Relaxed structures: Sc3Hf3MnTeSe

In Sc3Hf3MnTeSe, the spins of the Mn atoms were started parallel, alternating in sign from one plane of Mn to the next, or absent. The atoms, the lattice and the sizes of the moments relaxed in each state.

Sc3Hf3MnTeSe (P-6), spins ferromagnetic, relaxed in PBEsol:
{"group": "P-6", "cell": {"a": 7.567, "c": 3.561}, "sites": [["Hf", "3k", 0.2412, 0.0027, 0.5], ["Mn", "1a", 0, 0, 0], ["Sc", "3j", 0.4089, 0.3951, 0], ["Se", "1f", "2/3", "1/3", 0.5], ["Te", "1d", "1/3", "2/3", 0.5]]}

Sc3Hf3MnTeSe (started in P-6), spins alternating (10-10) planes, relaxed in PBEsol:
{"group": "Pm", "cell": {"a": 7.451, "b": 3.567, "c": 13.316, "beta": 90.18}, "sites": [["Hf", "1b", 0.11, 0.5, 0.8775], ["Hf", "1b", 0.1138, 0.5, 0.122], ["Hf", "1b", 0.2623, 0.5, 0.5014], ["Hf", "1b", 0.61, 0.5, 0.3775], ["Hf", "1b", 0.6137, 0.5, 0.622], ["Hf", "1b", 0.7624, 0.5, 0.0014], ["Mn", "1a", 0.0244, 0, 0.0001], ["Mn", "1a", 0.5242, 0, 0.5], ["Sc", "1a", 0.2881, 0, 0.6966], ["Sc", "1a", 0.3076, 0, 0.2949], ["Sc", "1a", 0.3978, 0, 0.007], ["Sc", "1a", 0.7882, 0, 0.1966], ["Sc", "1a", 0.8076, 0, 0.7948], ["Sc", "1a", 0.8977, 0, 0.507], ["Se", "1b", 0.4977, 0.5, 0.1662], ["Se", "1b", 0.9977, 0.5, 0.6662], ["Te", "1b", 0.4985, 0.5, 0.8344], ["Te", "1b", 0.9985, 0.5, 0.3344]]}

Sc3Hf3MnTeSe (P-6), no spin, relaxed in PBEsol:
{"group": "P-6", "cell": {"a": 7.571, "c": 3.552}, "sites": [["Hf", "3k", 0.2414, 0.0026, 0.5], ["Mn", "1a", 0, 0, 0], ["Sc", "3j", 0.4087, 0.3947, 0], ["Se", "1f", "2/3", "1/3", 0.5], ["Te", "1d", "1/3", "2/3", 0.5]]}
